Computed properties of Ca2CdZnSe4 (P4/mmm)

This crystal was built from Mg2CdZnO4 (P4/mmm; itself made from Mg3ZnO4 by substitution) by replacing Mg by Ca, then replacing O by Se.

Method
Structure relaxed by PBE in the program VASP. Relaxed separately: the machine-learned potential SevenNet-l3i5.

Computing times, on virtual CPUs of a shared server
Method | k-points | One run
PBE (VASP) | 7×7×7 | 2.8 min on 1 CPU
r2SCAN+D4 (VASP) | 7×7×7 | 6.3 min on 4 CPUs
SevenNet-l3i5 | n/a | under 1 s on 1 CPU
One run is the wall time to compute the 8-atom cell from scratch, at fixed geometry with those k-points, plus any analysis of its bands, orbitals and charges, which differs between methods.

A machine-learned potential finds that this structure, once disturbed, distorts and gains at least 63 meV per atom. The density of states is a broadened average over interpolated bands, and can be 20% or more from the value at the Fermi level itself. The orbitals' densities at the program's own Fermi level add up to more than the PBE density of states. Two such values in three are over 10% too low, and some by half.

Structure
data_Ca2CdZnSe4
_symmetry_space_group_name_H-M 'P4/mmm'
_symmetry_Int_Tables_number 123
_cell_length_a 5.794
_cell_length_b 5.794
_cell_length_c 5.812
_cell_angle_alpha 90
_cell_angle_beta 90
_cell_angle_gamma 90
loop_
_atom_site_label
_atom_site_fract_x
_atom_site_fract_y
_atom_site_fract_z
Se1 0 0.5 0
Se2 0.5 0.5 0.5
Se3 0 0 0.5
Ca1 0 0.5 0.5
Zn1 0 0 0
Cd1 0.5 0.5 0

Properties
Property | Method and value
Formation energy (eV/atom) | PBE gives −1.162, SevenNet-l3i5 gives −1.173
Volume per atom (Å³) | PBE gives 24.39, SevenNet-l3i5 gives 24.44
Bulk modulus (GPa) | PBE gives 53, SevenNet-l3i5 gives 54
Density of states at E_F (states/eV per atom) | PBE gives 0.12
Shear modulus (GPa) | PBE gives 28, SevenNet-l3i5 gives 27
Debye temperature from elasticity (K) | PBE gives 274, SevenNet-l3i5 gives 267

It has no band gap in PBE, and the states at the Fermi level are mainly Se p.

Stability
At 0 K, SevenNet-l3i5 finds it unstable, with imaginary vibration at the zone centre (down to 124i cm⁻¹).